Relaxed structures: CaMg3O4

One point defect at a time was put into CaMg3O4: O vacancy (site 2 of 3); O vacancy (site 3 of 3); O interstitial. The perfect cell has 32 atoms. Its lattice was held, and the atoms relaxed.

CaMg3O4 (Pmmm), relaxed in HSE06 (our DFT code):
{"group": "Pmmm", "cell": {"a": 3.066, "b": 4.422, "c": 6.193}, "sites": [["Ca", "1a", 0, 0, 0], ["Mg", "1c", 0, 0, 0.5], ["Mg", "2t", 0.5, 0.5, 0.2621], ["O", "1e", 0, 0.5, 0], ["O", "1g", 0, 0.5, 0.5], ["O", "2s", 0.5, 0, 0.2733]]}

CaMg3O4 (Pmmm), relaxed in BEEF-vdW (VASP):
{"group": "Pmmm", "cell": {"a": 3.107, "b": 4.486, "c": 6.276}, "sites": [["Ca", "1a", 0, 0, 0], ["Mg", "1c", 0, 0, 0.5], ["Mg", "2t", 0.5, 0.5, 0.2618], ["O", "1e", 0, 0.5, 0], ["O", "1g", 0, 0.5, 0.5], ["O", "2s", 0.5, 0, 0.2731]]}

CaMg3O4 (Pmmm), relaxed in LDA (SIESTA):
{"group": "Pmmm", "cell": {"a": 3.049, "b": 4.388, "c": 6.145}, "sites": [["Ca", "1a", 0, 0, 0], ["Mg", "1c", 0, 0, 0.5], ["Mg", "2t", 0.5, 0.5, 0.2604], ["O", "1e", 0, 0.5, 0], ["O", "1g", 0, 0.5, 0.5], ["O", "2s", 0.5, 0, 0.2715]]}

A neutral O vacancy (site 2 of 3) in CaMg3O4 (Pmmm), 32-atom cell, relaxed in HSE06 (our DFT code):
{"group": "Fmmm", "cell": {"a": 8.845, "b": 12.262, "c": 12.386}, "sites": [["Ca", "8d", 0.25, 0, 0.25], ["Ca", "8f", 0.25, 0.25, 0.25], ["Mg", "8e", 0.25, 0.25, 0], ["Mg", "8g", 0.2451, 0, 0], ["Mg", "16m", 0, 0.1246, 0.1191], ["Mg", "16m", 0, 0.1271, 0.3794], ["O", "4a", 0, 0, 0], ["O", "8c", 0, 0.25, 0.25], ["O", "8h", 0, 0.2492, 0], ["O", "8i", 0, 0, 0.2468], ["O", "32p", 0.2485, 0.1254, 0.1136]]}

A neutral O vacancy (site 2 of 3) in CaMg3O4 (Pmmm), 32-atom cell, relaxed in PBEsol (our DFT code):
{"group": "Fmmm", "cell": {"a": 8.845, "b": 12.28, "c": 12.384}, "sites": [["Ca", "8d", 0.25, 0, 0.25], ["Ca", "8f", 0.25, 0.25, 0.25], ["Mg", "8e", 0.25, 0.25, 0], ["Mg", "8g", 0.2451, 0, 0], ["Mg", "16m", 0, 0.1247, 0.1197], ["Mg", "16m", 0, 0.1269, 0.3789], ["O", "4a", 0, 0, 0], ["O", "8c", 0, 0.25, 0.25], ["O", "8h", 0, 0.2492, 0], ["O", "8i", 0, 0, 0.2471], ["O", "32p", 0.2486, 0.1254, 0.1142]]}

A neutral O vacancy (site 2 of 3) in CaMg3O4 (Pmmm), 32-atom cell, relaxed in r2SCAN (our DFT code):
{"group": "Fmmm", "cell": {"a": 8.852, "b": 12.271, "c": 12.394}, "sites": [["Ca", "8d", 0.25, 0, 0.25], ["Ca", "8f", 0.25, 0.25, 0.25], ["Mg", "8e", 0.25, 0.25, 0], ["Mg", "8g", 0.2451, 0, 0], ["Mg", "16m", 0, 0.1247, 0.1193], ["Mg", "16m", 0, 0.127, 0.3792], ["O", "4a", 0, 0, 0], ["O", "8c", 0, 0.25, 0.25], ["O", "8h", 0, 0.2492, 0], ["O", "8i", 0, 0, 0.2468], ["O", "32p", 0.2485, 0.1254, 0.1136]]}

A neutral O vacancy (site 2 of 3) in CaMg3O4 (Pmmm), 32-atom cell, relaxed in BEEF-vdW (VASP):
{"group": "Fmmm", "cell": {"a": 8.972, "b": 12.428, "c": 12.552}, "sites": [["Ca", "8d", 0.25, 0, 0.25], ["Ca", "8f", 0.25, 0.25, 0.25], ["Mg", "8e", 0.25, 0.25, 0], ["Mg", "8g", 0.2455, 0, 0], ["Mg", "16m", 0, 0.1246, 0.1193], ["Mg", "16m", 0, 0.1269, 0.3794], ["O", "4a", 0, 0, 0], ["O", "8c", 0, 0.25, 0.25], ["O", "8h", 0, 0.2492, 0], ["O", "8i", 0, 0, 0.2469], ["O", "32p", 0.2488, 0.1253, 0.1136]]}

A neutral O vacancy (site 2 of 3) in CaMg3O4 (Pmmm), 32-atom cell, relaxed in LDA (SIESTA):
{"group": "Fmmm", "cell": {"a": 8.776, "b": 12.196, "c": 12.289}, "sites": [["Ca", "8d", 0.25, 0, 0.25], ["Ca", "8f", 0.25, 0.25, 0.25], ["Mg", "8e", 0.25, 0.25, 0], ["Mg", "8g", 0.2453, 0, 0], ["Mg", "16m", 0, 0.1249, 0.12], ["Mg", "16m", 0, 0.1264, 0.3789], ["O", "4a", 0, 0, 0], ["O", "8c", 0, 0.25, 0.25], ["O", "8h", 0, 0.2493, 0], ["O", "8i", 0, 0, 0.2475], ["O", "32p", 0.2485, 0.1253, 0.1145]]}

A neutral O vacancy (site 3 of 3) in CaMg3O4 (Pmmm), 32-atom cell, relaxed in HSE06 (our DFT code):
{"group": "Fmm2", "cell": {"a": 8.845, "b": 12.262, "c": 12.386}, "sites": [["Ca", "8c", 0, 0.1253, 0.1247], ["Ca", "8c", 0, 0.1254, 0.6242], ["Mg", "8b", 0.25, 0.25, 0.2561], ["Mg", "8b", 0.25, 0.25, 0.4943], ["Mg", "8c", 0, 0.1251, 0.375], ["Mg", "8c", 0, 0.126, 0.8757], ["Mg", "8d", 0.2423, 0, 0.7569], ["Mg", "8d", 0.2492, 0, 0.994], ["O", "4a", 0, 0, 0.4875], ["O", "4a", 0, 0, 0.7614], ["O", "4a", 0, 0, 0.9887], ["O", "8c", 0, 0.2495, 0.4884], ["O", "8c", 0, 0.2497, 0.2612], ["O", "16e", 0.2471, 0.1257, 0.8758], ["O", "16e", 0.2497, 0.1257, 0.6243]]}

A neutral O vacancy (site 3 of 3) in CaMg3O4 (Pmmm), 32-atom cell, relaxed in PBEsol (our DFT code):
{"group": "Fmm2", "cell": {"a": 8.845, "b": 12.28, "c": 12.384}, "sites": [["Ca", "8c", 0, 0.1253, 0.6242], ["Ca", "8c", 0, 0.1254, 0.1244], ["Mg", "8b", 0.25, 0.25, 0.2555], ["Mg", "8b", 0.25, 0.25, 0.4948], ["Mg", "8c", 0, 0.1249, 0.3749], ["Mg", "8c", 0, 0.1259, 0.8756], ["Mg", "8d", 0.2428, 0, 0.7563], ["Mg", "8d", 0.2493, 0, 0.9945], ["O", "4a", 0, 0, 0.4883], ["O", "4a", 0, 0, 0.7609], ["O", "4a", 0, 0, 0.9893], ["O", "8c", 0, 0.2495, 0.489], ["O", "8c", 0, 0.2496, 0.2605], ["O", "16e", 0.2472, 0.1257, 0.8759], ["O", "16e", 0.2499, 0.1256, 0.6244]]}

A neutral O vacancy (site 3 of 3) in CaMg3O4 (Pmmm), 32-atom cell, relaxed in r2SCAN (our DFT code):
{"group": "Fmm2", "cell": {"a": 8.852, "b": 12.271, "c": 12.394}, "sites": [["Ca", "8c", 0, 0.1251, 0.1248], ["Ca", "8c", 0, 0.1254, 0.6242], ["Mg", "8b", 0.25, 0.25, 0.2559], ["Mg", "8b", 0.25, 0.25, 0.4945], ["Mg", "8c", 0, 0.1249, 0.3749], ["Mg", "8c", 0, 0.126, 0.8757], ["Mg", "8d", 0.2423, 0, 0.7568], ["Mg", "8d", 0.2492, 0, 0.9941], ["O", "4a", 0, 0, 0.4875], ["O", "4a", 0, 0, 0.7615], ["O", "4a", 0, 0, 0.9886], ["O", "8c", 0, 0.2495, 0.4883], ["O", "8c", 0, 0.2497, 0.2613], ["O", "16e", 0.2471, 0.1257, 0.8758], ["O", "16e", 0.2497, 0.1256, 0.6243]]}

A neutral O vacancy (site 3 of 3) in CaMg3O4 (Pmmm), 32-atom cell, relaxed in BEEF-vdW (VASP):
{"group": "Fmm2", "cell": {"a": 8.972, "b": 12.428, "c": 12.552}, "sites": [["Ca", "8c", 0, 0.1251, 0.1249], ["Ca", "8c", 0, 0.1254, 0.6241], ["Mg", "8b", 0.25, 0.25, 0.2559], ["Mg", "8b", 0.25, 0.25, 0.4945], ["Mg", "8c", 0, 0.125, 0.375], ["Mg", "8c", 0, 0.1259, 0.8757], ["Mg", "8d", 0.2428, 0, 0.7568], ["Mg", "8d", 0.2491, 0, 0.9941], ["O", "4a", 0, 0, 0.4873], ["O", "4a", 0, 0, 0.7613], ["O", "4a", 0, 0, 0.9888], ["O", "8c", 0, 0.2496, 0.2611], ["O", "8c", 0, 0.2496, 0.4886], ["O", "16e", 0.2472, 0.1257, 0.8758], ["O", "16e", 0.2498, 0.1256, 0.6243]]}

A neutral O vacancy (site 3 of 3) in CaMg3O4 (Pmmm), 32-atom cell, relaxed in LDA (SIESTA):
{"group": "Fmm2", "cell": {"a": 8.776, "b": 12.196, "c": 12.289}, "sites": [["Ca", "8c", 0, 0.1252, 0.6243], ["Ca", "8c", 0, 0.1253, 0.1244], ["Mg", "8b", 0.25, 0.25, 0.2552], ["Mg", "8b", 0.25, 0.25, 0.495], ["Mg", "8c", 0, 0.1246, 0.3745], ["Mg", "8c", 0, 0.1258, 0.8755], ["Mg", "8d", 0.2438, 0, 0.7559], ["Mg", "8d", 0.2493, 0, 0.9949], ["O", "4a", 0, 0, 0.4888], ["O", "4a", 0, 0, 0.7607], ["O", "4a", 0, 0, 0.9896], ["O", "8c", 0, 0.2495, 0.4893], ["O", "8c", 0, 0.2497, 0.2602], ["O", "16e", 0.2472, 0.1257, 0.8759], ["O", "16e", 0.2499, 0.1255, 0.6245]]}

A neutral O interstitial in CaMg3O4 (Pmmm), 32-atom cell, relaxed in HSE06 (our DFT code):
{"group": "Fmmm", "cell": {"a": 8.845, "b": 12.262, "c": 12.386}, "sites": [["Ca", "8e", 0.25, 0.25, 0], ["Ca", "8g", 0.2458, 0, 0.5], ["Mg", "8d", 0.25, 0, 0.25], ["Mg", "8f", 0.25, 0.25, 0.25], ["Mg", "16m", 0, 0.1225, 0.1275], ["Mg", "16m", 0, 0.1334, 0.3584], ["O", "4a", 0, 0, 0], ["O", "8c", 0, 0.25, 0.25], ["O", "8h", 0, 0.2485, 0.5], ["O", "8i", 0, 0, 0.2421], ["O", "8i", 0, 0, 0.4428], ["O", "32p", 0.247, 0.1264, 0.1371]]}

A neutral O interstitial in CaMg3O4 (Pmmm), 32-atom cell, relaxed in PBEsol (our DFT code):
{"group": "Fmmm", "cell": {"a": 8.845, "b": 12.28, "c": 12.384}, "sites": [["Ca", "8e", 0.25, 0.25, 0], ["Ca", "8g", 0.245, 0, 0.5], ["Mg", "8d", 0.25, 0, 0.25], ["Mg", "8f", 0.25, 0.25, 0.25], ["Mg", "16m", 0, 0.1224, 0.1271], ["Mg", "16m", 0, 0.1342, 0.3593], ["O", "4a", 0, 0, 0], ["O", "8c", 0, 0.25, 0.25], ["O", "8h", 0, 0.248, 0.5], ["O", "8i", 0, 0, 0.2428], ["O", "8i", 0, 0, 0.4417], ["O", "32p", 0.2467, 0.1264, 0.1365]]}

A neutral O interstitial in CaMg3O4 (Pmmm), 32-atom cell, relaxed in r2SCAN (our DFT code):
{"group": "Fmmm", "cell": {"a": 8.852, "b": 12.271, "c": 12.394}, "sites": [["Ca", "8e", 0.25, 0.25, 0], ["Ca", "8g", 0.2452, 0, 0.5], ["Mg", "8d", 0.25, 0, 0.25], ["Mg", "8f", 0.25, 0.25, 0.25], ["Mg", "16m", 0, 0.1224, 0.1274], ["Mg", "16m", 0, 0.1338, 0.3588], ["O", "4a", 0, 0, 0], ["O", "8c", 0, 0.25, 0.25], ["O", "8h", 0, 0.2482, 0.5], ["O", "8i", 0, 0, 0.2424], ["O", "8i", 0, 0, 0.4417], ["O", "32p", 0.2468, 0.1264, 0.1372]]}

A neutral O interstitial in CaMg3O4 (Pmmm), 32-atom cell, relaxed in BEEF-vdW (VASP):
{"group": "Fmmm", "cell": {"a": 8.972, "b": 12.428, "c": 12.552}, "sites": [["Ca", "8e", 0.25, 0.25, 0], ["Ca", "8g", 0.2455, 0, 0.5], ["Mg", "8d", 0.25, 0, 0.25], ["Mg", "8f", 0.25, 0.25, 0.25], ["Mg", "16m", 0, 0.1223, 0.1274], ["Mg", "16m", 0, 0.1341, 0.3589], ["O", "4a", 0, 0, 0], ["O", "8c", 0, 0.25, 0.25], ["O", "8h", 0, 0.2485, 0.5], ["O", "8i", 0, 0, 0.2421], ["O", "8i", 0, 0, 0.4411], ["O", "32p", 0.2468, 0.1265, 0.137]]}

A neutral O interstitial in CaMg3O4 (Pmmm), 32-atom cell, relaxed in LDA (SIESTA):
{"group": "Fmmm", "cell": {"a": 8.776, "b": 12.196, "c": 12.289}, "sites": [["Ca", "8e", 0.25, 0.25, 0], ["Ca", "8g", 0.2451, 0, 0.5], ["Mg", "8d", 0.25, 0, 0.25], ["Mg", "8f", 0.25, 0.25, 0.25], ["Mg", "16m", 0, 0.1226, 0.127], ["Mg", "16m", 0, 0.1345, 0.3597], ["O", "4a", 0, 0, 0], ["O", "8c", 0, 0.25, 0.25], ["O", "8h", 0, 0.248, 0.5], ["O", "8i", 0, 0, 0.2432], ["O", "8i", 0, 0, 0.4413], ["O", "32p", 0.2469, 0.1265, 0.1362]]}
